Relaxed structures: Mg4AlSn

Films of Mg4AlSn with (101) faces were cut to different thicknesses. Each has the bulk's composition, and bare surfaces. Indices refer to the conventional cell of the ordered crystal (P4/mmm). On the cubic axes of the simpler crystal in which Al and Sn aren't told apart, (101) is of the type {111}. The in-plane lattice was held at the bulk's, and all atoms relaxed.

Mg4AlSn (P4/mmm), relaxed in PBEsol (VASP):
{"group": "P4/mmm", "cell": {"a": 4.703, "c": 6.729}, "sites": [["Al", "1a", 0, 0, 0], ["Mg", "4i", 0, 0.5, 0.2422], ["Sn", "1d", 0.5, 0.5, 0.5]]}

The (101) surface of Mg4AlSn (P4/mmm), 3.9 Å film, relaxed in r2SCAN (VASP):
6
Lattice="8.2224 0 0 0 4.7096 0 0 0 14.9876" pbc="T T F"
Mg 0 0 6.785
Mg 4.188 2.355 6.789
Al 5.524 0 7.494
Sn 1.413 2.355 7.494
Mg 2.825 0 8.203
Mg 6.86 2.355 8.198

The (101) surface of Mg4AlSn (P4/mmm), 3.9 Å film, relaxed in PBEsol (VASP):
6
Lattice="8.2091 0 0 0 4.7028 0 0 0 14.9876" pbc="T T F"
Mg 4.188 2.351 6.737
Mg 8.207 0 6.757
Al 5.515 0 7.494
Sn 1.41 2.351 7.494
Mg 2.823 0 8.23
Mg 6.842 2.351 8.251

The (101) surface of Mg4AlSn (P4/mmm), 7.7 Å film, relaxed in r2SCAN (VASP):
12
Lattice="8.2224 0 0 0 4.7096 0 0 0 18.8422" pbc="T T F"
Sn 0.887 2.355 6.932
Mg 7.468 0 6.958
Mg 3.935 2.355 7.297
Mg 2.17 0 7.927
Al 5.016 0 8.32
Mg 6.761 2.355 8.886
Mg 1.589 2.355 9.956
Al 3.333 0 10.522
Mg 6.18 0 10.915
Mg 4.415 2.355 11.545
Mg 0.881 0 11.885
Sn 7.462 2.355 11.91

The (101) surface of Mg4AlSn (P4/mmm), 7.7 Å film, relaxed in PBEsol (VASP):
12
Lattice="8.2091 0 0 0 4.7028 0 0 0 18.8422" pbc="T T F"
Sn 0.88 2.351 6.902
Mg 7.438 0 6.963
Mg 3.931 2.351 7.316
Mg 2.14 0 7.932
Al 5.008 0 8.337
Mg 6.765 2.351 8.902
Mg 1.57 2.351 9.94
Al 3.328 0 10.505
Mg 6.196 0 10.911
Mg 4.405 2.351 11.526
Mg 0.898 0 11.879
Sn 7.456 2.351 11.94

The (101) surface of Mg4AlSn (P4/mmm), 11.6 Å film, relaxed in r2SCAN (VASP):
18
Lattice="8.2224 0 0 0 4.7096 0 0 0 22.6968" pbc="T T F"
Mg 8.135 0 6.827
Mg 4.122 2.355 6.768
Sn 1.346 2.355 7.361
Al 5.423 0 7.472
Mg 6.79 2.355 8.446
Mg 2.748 0 8.472
Mg 5.522 0 10.344
Mg 1.471 2.355 10.331
Al 2.826 0 11.348
Sn 6.937 2.355 11.348
Mg 0.129 0 12.353
Mg 4.18 2.355 12.366
Mg 2.903 0 14.225
Mg 7.083 2.355 14.251
Al 0.228 0 15.225
Sn 4.305 2.355 15.336
Mg 5.739 0 15.87
Mg 1.529 2.355 15.929

The (101) surface of Mg4AlSn (P4/mmm), 11.6 Å film, relaxed in PBEsol (VASP):
18
Lattice="8.2091 0 0 0 4.7028 0 0 0 22.6968" pbc="T T F"
Mg 8.144 0 6.801
Mg 4.146 2.351 6.753
Sn 1.371 2.351 7.351
Al 5.441 0 7.463
Mg 2.766 0 8.481
Mg 6.808 2.351 8.453
Mg 5.512 0 10.333
Mg 1.473 2.351 10.322
Al 2.821 0 11.348
Sn 6.925 2.351 11.348
Mg 0.13 0 12.364
Mg 4.168 2.351 12.375
Mg 2.876 0 14.215
Mg 7.043 2.351 14.244
Al 0.201 0 15.233
Sn 4.271 2.351 15.345
Mg 5.707 0 15.896
Mg 1.496 2.351 15.943

The (101) surface of Mg4AlSn (P4/mmm), 15.4 Å film, relaxed in r2SCAN (VASP):
24
Lattice="8.2224 0 0 0 4.7096 0 0 0 26.5514" pbc="T T F"
Mg 8.093 0 6.83
Mg 4.106 2.355 6.802
Sn 1.315 2.355 7.352
Al 5.403 0 7.495
Mg 2.719 0 8.447
Mg 6.767 2.355 8.462
Mg 1.409 2.355 10.319
Mg 5.472 0 10.36
Al 2.754 0 11.342
Sn 6.889 2.355 11.393
Mg 0.08 0 12.338
Mg 4.109 2.355 12.254
Mg 2.873 0 14.213
Mg 7.066 2.355 14.297
Al 0.199 0 15.21
Sn 4.286 2.355 15.158
Mg 5.703 0 16.191
Mg 1.543 2.355 16.232
Mg 0.233 0 18.105
Mg 4.408 2.355 18.089
Al 5.772 0 19.056
Sn 1.637 2.355 19.199
Mg 3.082 0 19.721
Mg 7.069 2.355 19.749

The (101) surface of Mg4AlSn (P4/mmm), 15.4 Å film, relaxed in PBEsol (VASP):
24
Lattice="8.2091 0 0 0 4.7028 0 0 0 26.5514" pbc="T T F"
Mg 8.115 0 6.797
Mg 4.143 2.351 6.803
Sn 1.348 2.351 7.341
Al 5.436 0 7.499
Mg 2.743 0 8.456
Mg 6.803 2.351 8.484
Mg 1.422 2.351 10.306
Mg 5.481 0 10.36
Al 2.76 0 11.332
Sn 6.895 2.351 11.407
Mg 4.107 2.351 12.245
Mg 0.098 0 12.352
Mg 2.85 0 14.199
Mg 7.05 2.351 14.306
Sn 4.262 2.351 15.144
Al 0.188 0 15.219
Mg 5.676 0 16.192
Mg 1.526 2.351 16.246
Mg 0.204 0 18.096
Mg 4.354 2.351 18.067
Al 5.721 0 19.052
Sn 1.6 2.351 19.211
Mg 7.014 2.351 19.748
Mg 3.042 0 19.754
